Relaxed structures: CdSnAsSb

In CdSnAsSb, every As atom was replaced by P or Bi. Each began in the structure of CdSnAsSb, and the atoms and the lattice relaxed within its symmetry.

CdSnAsSb (I212121), relaxed in LDA (GPAW):
{"group": "I2_12_12_1", "cell": {"a": 6.194, "b": 6.249, "c": 12.343}, "sites": [["As", "4b", 0.25, 0.004, 0], ["Cd", "4c", 0, 0.25, 0.613], ["Sb", "4a", 0.239, 0.5, 0.75], ["Sn", "4c", 0, 0.25, 0.1191]]}

CdSnPSb (I212121), relaxed in LDA (GPAW):
{"group": "I2_12_12_1", "cell": {"a": 6.036, "b": 6.154, "c": 12.192}, "sites": [["Cd", "4c", 0, 0.25, 0.6042], ["P", "4b", 0.25, 0.0109, 0], ["Sb", "4a", 0.2318, 0.5, 0.75], ["Sn", "4c", 0, 0.25, 0.1175]]}

CdSnBiSb (I212121), relaxed in LDA (GPAW):
{"group": "I2_12_12_1", "cell": {"a": 6.44, "b": 6.567, "c": 12.985}, "sites": [["Bi", "4a", 0.2312, 0, 0.25], ["Cd", "4c", 0, 0.25, 0.1138], ["Sb", "4b", 0.25, 0.496, 0.5], ["Sn", "4c", 0, 0.25, 0.6264]]}

CdSnPSb (I212121), held on the lattice of CdSnAsSb, relaxed in r2SCAN (VASP):
{"group": "I2_12_12_1", "cell": {"a": 6.319, "b": 6.389, "c": 12.525}, "sites": [["Cd", "4c", 0, 0.25, 0.6068], ["P", "4b", 0.25, 0.0161, 0], ["Sb", "4a", 0.2417, 0.5, 0.75], ["Sn", "4c", 0, 0.25, 0.1156]]}

CdSnPSb (I212121), held on the lattice of CdSnAsSb, relaxed in PBEsol (VASP):
{"group": "I2_12_12_1", "cell": {"a": 6.274, "b": 6.342, "c": 12.486}, "sites": [["Cd", "4c", 0, 0.25, 0.6059], ["P", "4b", 0.25, 0.0129, 0], ["Sb", "4a", 0.2376, 0.5, 0.75], ["Sn", "4c", 0, 0.25, 0.1161]]}

CdSnPSb (I212121), held on the lattice of CdSnAsSb, relaxed in LDA (GPAW):
{"group": "I2_12_12_1", "cell": {"a": 6.194, "b": 6.249, "c": 12.343}, "sites": [["Cd", "4c", 0, 0.25, 0.6063], ["P", "4b", 0.25, 0.0101, 0], ["Sb", "4a", 0.2362, 0.5, 0.75], ["Sn", "4c", 0, 0.25, 0.1164]]}
